Orthorhombic PdAuSn4Sb4 from first principles

The starting structure is that of AuSn4 (Ccce), with 1/2 of the Sn replaced by Sb and 1/2 of the Au replaced by Pd in one ordered arrangement.

We optimised the atoms and lattice with plane-wave PBEsol in VASP, keeping the symmetry. For comparison we relaxed it with the machine-learned potential MACE-MPA-0.

Computing times, on virtual CPUs of a shared server
Method | k-points | One run
PBEsol (VASP) | 5×5×5 | 3.4 min on 1 CPU
MACE-MPA-0 | n/a | under 1 s on 1 CPU
One run is the wall time to compute the 10-atom cell from scratch, at fixed geometry with those k-points, plus any analysis of its bands, orbitals and charges, which differs between methods.

A machine-learned potential finds that this structure, once disturbed, distorts and gains at least 8 meV per atom. The density of states is a broadened average over interpolated bands, and can be 20% or more from the value at the Fermi level itself.

Property | PBEsol | MACE-MPA-0
Formation energy (eV/atom) | −0.112 | −0.090
Volume per atom (Å³) | 24.71 | 26.20
Density of states at E_F (states/eV per atom) | 0.48 | n/a

It has no band gap in PBEsol.

At 0 K, MACE-MPA-0 finds almost no stiffness against one strain.

The crystal is orthorhombic (C222). Its primitive cell in POSCAR format:
PdAuSn4Sb4
1.0
-5.8941 3.2163 0
5.8941 3.2163 0
0 0 -6.5182
Pd Sn Sb Au
1 4 4 1
Direct
0 0 0
0.9717 0.7099 0.6707
0.7099 0.9717 0.3293
0.2901 0.0283 0.3293
0.0283 0.2901 0.6707
0.4548 0.1994 0.8404
0.5452 0.8006 0.8404
0.8006 0.5452 0.1596
0.1994 0.4548 0.1596
0.5 0.5 0.5